Computed properties of Cu2CdHfO4 (P-3m1)

This crystal was derived from Cu2CdSnO4 (P-3m1; itself made from CuGaO2 by substitution) by replacing Sn by Hf.

PBE: plane-wave DFT (VASP), gave the structure
MACE-MPA-0: machine-learned potential, relaxed for itself
r2SCAN: meta-GGA DFT (our DFT code), at the PBE geometry

Computing times, on virtual CPUs of a shared Intel Xeon (Granite Rapids) server
Method | k-points | One run
PBE (VASP) | 12×12×3 | not given
r2SCAN (our DFT code) | 12×12×3 | 4.1 min on 2 CPUs
MACE-MPA-0 | n/a | under 1 s on 1 CPU
One run is the wall time to compute the 8-atom cell from scratch, at fixed geometry with those k-points, plus any analysis of its bands, orbitals and charges, which differs between methods.

A machine-learned potential finds that this structure, once disturbed, distorts and gains at least 22 meV per atom. The density of states is a broadened average over interpolated bands, and can be 20% or more from the value at the Fermi level itself. PBE often misses the gap of magnetic compounds like this one. The spins were started parallel, and another order may lie lower.

The crystal is trigonal (P-3m1). Its primitive cell in POSCAR format:
Cu2CdHfO4
1.0
3.4285 0 0
-1.7143 2.9692 0
0 0 11.3644
O Cu Cd Hf
4 2 1 1
Direct
0.3333 0.6667 0.4272
0.6667 0.3333 0.8946
0.3333 0.6667 0.1054
0.6667 0.3333 0.5728
0.6667 0.3333 0.7396
0.3333 0.6667 0.2604
0 0 0
0 0 0.5

Property | PBE | MACE-MPA-0 | r2SCAN
Formation energy (eV/atom) | −1.387 | −1.566 | n/a
Spin moment per atom (μB) | 0.02 | n/a | 0.01
Volume per atom (Å³) | 14.46 | 14.20 | n/a
Density of states at E_F (states/eV per atom) | 0.44 | n/a | 0.36

It has no band gap in PBE, and the states at the Fermi level are mainly O p and Hf d. PBEsol in our DFT code has no result, as its electronic state failed the program's own checks. The hybrid HSE06 in our DFT code has no result, as its electronic state failed the program's own checks.

At 0 K, MACE-MPA-0 finds it unstable, with imaginary vibration at the zone centre (down to 34i cm⁻¹).